Relaxed structures: HfNb2Se6

Sheets with different numbers of layers were taken from layered HfNb2Se6, stacked as in the bulk. Each sheet stands free in vacuum, and its atoms and in-plane lattice relaxed.

HfNb2Se6 (C2/m), relaxed in rVV10:
{"group": "C2/m", "cell": {"a": 13.928, "b": 3.611, "c": 8.89, "beta": 108.18}, "sites": [["Hf", "2a", 0, 0, 0], ["Nb", "4i", 0.1756, 0.5, 0.3497], ["Se", "4i", 0.029, 0, 0.3149], ["Se", "4i", 0.1461, 0.5, 0.0319], ["Se", "4i", 0.186, 0.5, 0.6474]]}

A sheet of HfNb2Se6 (C2/m), 1 layer, relaxed in r2SCAN+D3(BJ):
9
Lattice="9.4946 -0.0039 0 -0.6731 3.515 0 0 0 16.4375" pbc="T T F"
Se 4.047 0.775 6.544
Se 0.734 1.963 6.619
Se 6.707 3.106 6.649
Hf 0 0 8.219
Nb 5.965 1.142 8.224
Nb 2.857 2.369 8.214
Se 2.114 0.405 9.789
Se 8.087 1.549 9.818
Se 4.775 2.736 9.894

A sheet of HfNb2Se6 (C2/m), 1 layer, relaxed in rVV10:
9
Lattice="9.5909 -0.0002 0 -0.6785 3.5435 0 0 0 16.4375" pbc="T T F"
Se 4.083 0.782 6.504
Se 0.744 1.979 6.586
Se 6.778 3.135 6.616
Hf 0 0 8.219
Nb 6.019 1.152 8.221
Nb 2.894 2.391 8.217
Se 2.135 0.409 9.822
Se 8.168 1.564 9.851
Se 4.829 2.761 9.933

A sheet of HfNb2Se6 (C2/m), 2 layers, relaxed in r2SCAN+D3(BJ):
18
Lattice="9.4867 -0.0027 0 -0.6721 3.5098 0 0 0 22.6761" pbc="T T F"
Se 4.057 0.777 6.572
Se 0.748 1.963 6.62
Se 6.695 3.101 6.657
Nb 2.855 2.366 8.243
Hf 8.812 3.507 8.205
Nb 5.969 1.143 8.259
Se 2.1 0.402 9.804
Se 8.092 1.55 9.817
Se 4.765 2.732 9.921
Se 0.711 1.955 12.755
Se 4.048 0.775 12.872
Se 6.87 3.135 12.859
Nb 0.179 0.034 14.417
Nb 2.62 2.321 14.433
Hf 6.15 1.178 14.471
Se 8.267 1.583 16.019
Se 2.091 0.4 16.104
Se 4.727 2.724 16.056

A sheet of HfNb2Se6 (C2/m), 2 layers, relaxed in rVV10:
18
Lattice="9.595 0.0005 0 -0.6785 3.5436 0 0 0 22.6761" pbc="T T F"
Se 4.103 0.786 6.514
Se 0.766 1.983 6.567
Se 6.773 3.134 6.605
Nb 6.029 1.155 8.24
Nb 2.904 2.393 8.229
Hf 8.913 3.544 8.177
Se 2.124 0.407 9.814
Se 8.188 1.568 9.826
Se 4.828 2.761 9.946
Se 0.712 1.973 12.73
Se 4.094 0.784 12.862
Se 6.946 3.167 12.85
Nb 0.189 0.036 14.436
Nb 2.635 2.341 14.447
Hf 6.221 1.191 14.499
Se 8.362 1.601 16.071
Se 4.774 2.751 16.109
Se 2.115 0.405 16.162
